Relaxed structures: Ba2TiSnO6

Biaxial strain was applied to Ba2TiSnO6 in the (001) plane. Positive strain is tensile. The atoms and the rest of the lattice relaxed, so that the only stress is the imposed one.

Ba2TiSnO6 (P4/mmm), unstable to distortion according to a learned potential, relaxed in r2SCAN (VASP):
{"group": "P4/mmm", "cell": {"a": 5.744, "c": 4.079}, "sites": [["Ba", "2e", 0, 0.5, 0.5], ["O", "1b", 0, 0, 0.5], ["O", "1d", 0.5, 0.5, 0.5], ["O", "4j", 0.2563, 0.2563, 0], ["Sn", "1a", 0, 0, 0], ["Ti", "1c", 0.5, 0.5, 0]]}

Ba2TiSnO6 (P4/mmm), unstable to distortion according to a learned potential, relaxed in optB88-vdW (VASP):
{"group": "P4/mmm", "cell": {"a": 5.768, "c": 4.099}, "sites": [["Ba", "2e", 0, 0.5, 0.5], ["O", "1b", 0, 0, 0.5], ["O", "1d", 0.5, 0.5, 0.5], ["O", "4j", 0.2569, 0.2569, 0], ["Sn", "1a", 0, 0, 0], ["Ti", "1c", 0.5, 0.5, 0]]}

Ba2TiSnO6 (P4/mmm), unstable to distortion according to a learned potential, relaxed in SCAN (VASP):
{"group": "P4/mmm", "cell": {"a": 5.735, "c": 4.07}, "sites": [["Ba", "2e", 0, 0.5, 0.5], ["O", "1b", 0, 0, 0.5], ["O", "1d", 0.5, 0.5, 0.5], ["O", "4j", 0.2561, 0.2561, 0], ["Sn", "1a", 0, 0, 0], ["Ti", "1c", 0.5, 0.5, 0]]}

Ba2TiSnO6 (P4/mmm), +0.8% biaxial strain in the (001) plane, relaxed in r2SCAN (VASP):
{"group": "P4/mmm", "cell": {"a": 5.79, "c": 4.057}, "sites": [["Ba", "2e", 0, 0.5, 0.5], ["O", "1b", 0, 0, 0.5], ["O", "1d", 0.5, 0.5, 0.5], ["O", "4j", 0.2563, 0.2563, 0], ["Sn", "1a", 0, 0, 0], ["Ti", "1c", 0.5, 0.5, 0]]}

Ba2TiSnO6 (P4/mmm), +0.8% biaxial strain in the (001) plane, relaxed in PBEsol (GPAW):
{"group": "P4/mmm", "cell": {"a": 5.769, "c": 4.043}, "sites": [["Ba", "2e", 0, 0.5, 0.5], ["O", "1b", 0, 0, 0.5], ["O", "1d", 0.5, 0.5, 0.5], ["O", "4j", 0.2564, 0.2564, 0], ["Sn", "1a", 0, 0, 0], ["Ti", "1c", 0.5, 0.5, 0]]}

Ba2TiSnO6 (P4/mmm), +0.8% biaxial strain in the (001) plane, relaxed in optB88-vdW (VASP):
{"group": "P4/mmm", "cell": {"a": 5.814, "c": 4.078}, "sites": [["Ba", "2e", 0, 0.5, 0.5], ["O", "1b", 0, 0, 0.5], ["O", "1d", 0.5, 0.5, 0.5], ["O", "4j", 0.2569, 0.2569, 0], ["Sn", "1a", 0, 0, 0], ["Ti", "1c", 0.5, 0.5, 0]]}

Ba2TiSnO6 (P4/mmm), +0.8% biaxial strain in the (001) plane, relaxed in SCAN (VASP):
{"group": "P4/mmm", "cell": {"a": 5.781, "c": 4.049}, "sites": [["Ba", "2e", 0, 0.5, 0.5], ["O", "1b", 0, 0, 0.5], ["O", "1d", 0.5, 0.5, 0.5], ["O", "4j", 0.2561, 0.2561, 0], ["Sn", "1a", 0, 0, 0], ["Ti", "1c", 0.5, 0.5, 0]]}

Ba2TiSnO6 (P4/mmm), +1.6% biaxial strain in the (001) plane, relaxed in r2SCAN (VASP):
{"group": "P4/mmm", "cell": {"a": 5.836, "c": 4.036}, "sites": [["Ba", "2e", 0, 0.5, 0.5], ["O", "1b", 0, 0, 0.5], ["O", "1d", 0.5, 0.5, 0.5], ["O", "4j", 0.2563, 0.2563, 0], ["Sn", "1a", 0, 0, 0], ["Ti", "1c", 0.5, 0.5, 0]]}

Ba2TiSnO6 (P4/mmm), +1.6% biaxial strain in the (001) plane, relaxed in PBEsol (GPAW):
{"group": "P4/mmm", "cell": {"a": 5.815, "c": 4.023}, "sites": [["Ba", "2e", 0, 0.5, 0.5], ["O", "1b", 0, 0, 0.5], ["O", "1d", 0.5, 0.5, 0.5], ["O", "4j", 0.2564, 0.2564, 0], ["Sn", "1a", 0, 0, 0], ["Ti", "1c", 0.5, 0.5, 0]]}

Ba2TiSnO6 (P4/mmm), +1.6% biaxial strain in the (001) plane, relaxed in optB88-vdW (VASP):
{"group": "P4/mmm", "cell": {"a": 5.861, "c": 4.057}, "sites": [["Ba", "2e", 0, 0.5, 0.5], ["O", "1b", 0, 0, 0.5], ["O", "1d", 0.5, 0.5, 0.5], ["O", "4j", 0.2569, 0.2569, 0], ["Sn", "1a", 0, 0, 0], ["Ti", "1c", 0.5, 0.5, 0]]}

Ba2TiSnO6 (P4/mmm), +1.6% biaxial strain in the (001) plane, relaxed in SCAN (VASP):
{"group": "P4/mmm", "cell": {"a": 5.827, "c": 4.028}, "sites": [["Ba", "2e", 0, 0.5, 0.5], ["O", "1b", 0, 0, 0.5], ["O", "1d", 0.5, 0.5, 0.5], ["O", "4j", 0.2561, 0.2561, 0], ["Sn", "1a", 0, 0, 0], ["Ti", "1c", 0.5, 0.5, 0]]}

Ba2TiSnO6 (P4/mmm), +2.4% biaxial strain in the (001) plane, relaxed in r2SCAN (VASP):
{"group": "P4/mmm", "cell": {"a": 5.882, "c": 4.017}, "sites": [["Ba", "2e", 0, 0.5, 0.5], ["O", "1b", 0, 0, 0.5], ["O", "1d", 0.5, 0.5, 0.5], ["O", "4j", 0.2562, 0.2562, 0], ["Sn", "1a", 0, 0, 0], ["Ti", "1c", 0.5, 0.5, 0]]}

Ba2TiSnO6 (P4/mmm), +2.4% biaxial strain in the (001) plane, relaxed in PBEsol (GPAW):
{"group": "P4/mmm", "cell": {"a": 5.86, "c": 4.004}, "sites": [["Ba", "2e", 0, 0.5, 0.5], ["O", "1b", 0, 0, 0.5], ["O", "1d", 0.5, 0.5, 0.5], ["O", "4j", 0.2564, 0.2564, 0], ["Sn", "1a", 0, 0, 0], ["Ti", "1c", 0.5, 0.5, 0]]}

Ba2TiSnO6 (P4/mmm), +2.4% biaxial strain in the (001) plane, relaxed in optB88-vdW (VASP):
{"group": "P4/mmm", "cell": {"a": 5.907, "c": 4.038}, "sites": [["Ba", "2e", 0, 0.5, 0.5], ["O", "1b", 0, 0, 0.5], ["O", "1d", 0.5, 0.5, 0.5], ["O", "4j", 0.2569, 0.2569, 0], ["Sn", "1a", 0, 0, 0], ["Ti", "1c", 0.5, 0.5, 0]]}

Ba2TiSnO6 (P4/mmm), +2.4% biaxial strain in the (001) plane, relaxed in SCAN (VASP):
{"group": "P4/mmm", "cell": {"a": 5.873, "c": 4.008}, "sites": [["Ba", "2e", 0, 0.5, 0.5], ["O", "1b", 0, 0, 0.5], ["O", "1d", 0.5, 0.5, 0.5], ["O", "4j", 0.2561, 0.2561, 0], ["Sn", "1a", 0, 0, 0], ["Ti", "1c", 0.5, 0.5, 0]]}

Ba2TiSnO6 (P4/mmm), +2.4% biaxial strain in the (001) plane, other dimensions held, relaxed in r2SCAN (VASP):
{"group": "P4/mmm", "cell": {"a": 5.882, "c": 4.079}, "sites": [["Ba", "2e", 0, 0.5, 0.5], ["O", "1b", 0, 0, 0.5], ["O", "1d", 0.5, 0.5, 0.5], ["O", "4j", 0.2563, 0.2563, 0], ["Sn", "1a", 0, 0, 0], ["Ti", "1c", 0.5, 0.5, 0]]}

Ba2TiSnO6 (P4/mmm), +2.4% biaxial strain in the (001) plane, other dimensions held, relaxed in PBEsol (GPAW):
{"group": "P4/mmm", "cell": {"a": 5.86, "c": 4.065}, "sites": [["Ba", "2e", 0, 0.5, 0.5], ["O", "1b", 0, 0, 0.5], ["O", "1d", 0.5, 0.5, 0.5], ["O", "4j", 0.2565, 0.2565, 0], ["Sn", "1a", 0, 0, 0], ["Ti", "1c", 0.5, 0.5, 0]]}

Ba2TiSnO6 (P4/mmm), +2.4% biaxial strain in the (001) plane, other dimensions held, relaxed in optB88-vdW (VASP):
{"group": "P4/mmm", "cell": {"a": 5.907, "c": 4.099}, "sites": [["Ba", "2e", 0, 0.5, 0.5], ["O", "1b", 0, 0, 0.5], ["O", "1d", 0.5, 0.5, 0.5], ["O", "4j", 0.257, 0.257, 0], ["Sn", "1a", 0, 0, 0], ["Ti", "1c", 0.5, 0.5, 0]]}

Ba2TiSnO6 (P4/mmm), +2.4% biaxial strain in the (001) plane, other dimensions held, relaxed in SCAN (VASP):
{"group": "P4/mmm", "cell": {"a": 5.873, "c": 4.07}, "sites": [["Ba", "2e", 0, 0.5, 0.5], ["O", "1b", 0, 0, 0.5], ["O", "1d", 0.5, 0.5, 0.5], ["O", "4j", 0.2561, 0.2561, 0], ["Sn", "1a", 0, 0, 0], ["Ti", "1c", 0.5, 0.5, 0]]}
